Crystal record: BaZn2AgGe (I4mm)

BaZn2AgGe was modelled from BaMg2AgGe (I4mm) by replacing Mg by Zn.

How was it computed?
The geometry is from r2SCAN (our DFT code, 500 eV cutoff) under symmetry constraints. Values from PBEsol (our DFT code) follow a separate relaxation.

Computing times, on virtual CPUs of a shared AMD EPYC server
Method | k-points | One run
r2SCAN (our DFT code) | 9×9×9 | 73 s on 1 CPU
PBEsol (our DFT code) | 9×9×9 | 41 s on 1 CPU
MS2 (VASP) | 9×9×9 | not given
HSE06 (our DFT code) | 7×7×7 | 68 s on 4 CPUs
One run is the wall time to compute the 5-atom cell from scratch, at fixed geometry with those k-points, plus any analysis of its bands, orbitals and charges, which differs between methods.

The plasma energy is the unscreened one, from the bands' slopes on the Fermi surface, which was sampled on a fine grid of its own, and not on the k-mesh. It is not the plasmon's energy, which is shifted by transitions between bands. Among metals that have been measured, Drude fits to optical data mostly come within 10% of such values for simple and noble metals. They are up to about 40% lower for transition metals and their compounds, and lower still for strongly correlated ones. The mean over directions is a root mean square. The product ρλ of resistivity and mean free path follows from the Fermi surface alone, which was sampled on a fine grid of its own, and not on the k-mesh. It assumes one mean free path λ for all electrons, and gives neither ρ nor λ by itself. The smaller it is, the less resistivity a thin film's or wire's surfaces add. As a guide to real films it is rough: among metals that have been measured, fits to resistivity against thickness match it for some, and are larger for most, at times tenfold. The mean over directions is a harmonic one.

Where are the atoms?
The crystal is tetragonal (I4mm). Its primitive cell in extended XYZ format, in Å:
5
Lattice="0 -4.4374 0 -4.4374 0 0 2.2187 -2.2187 -5.6561" pbc="T T T"
Zn -2.219 -4.437 -2.942
Zn 0 -2.219 -2.942
Ge 0 -4.437 -4.313
Ag -2.219 -2.219 -1.456
Ba 0 -4.437 -0.033

What does the calculation predict?
Property | r2SCAN | PBEsol
Formation energy (eV/atom) | −0.331 | −0.316
Volume per atom (Å³) | 22.27 | 21.50
Drude plasma energy (mean over directions), in eV | 4.81 | 4.93
Resistivity times mean free path, ρλ (mean over directions), in 10⁻¹⁶ Ω m² | 16.1 | 15.0

It has no band gap in r2SCAN. It has none in HSE06 either.

What is known of its stability?
At 0 K, PBEsol in the program VASP finds no imaginary vibration at the zone centre.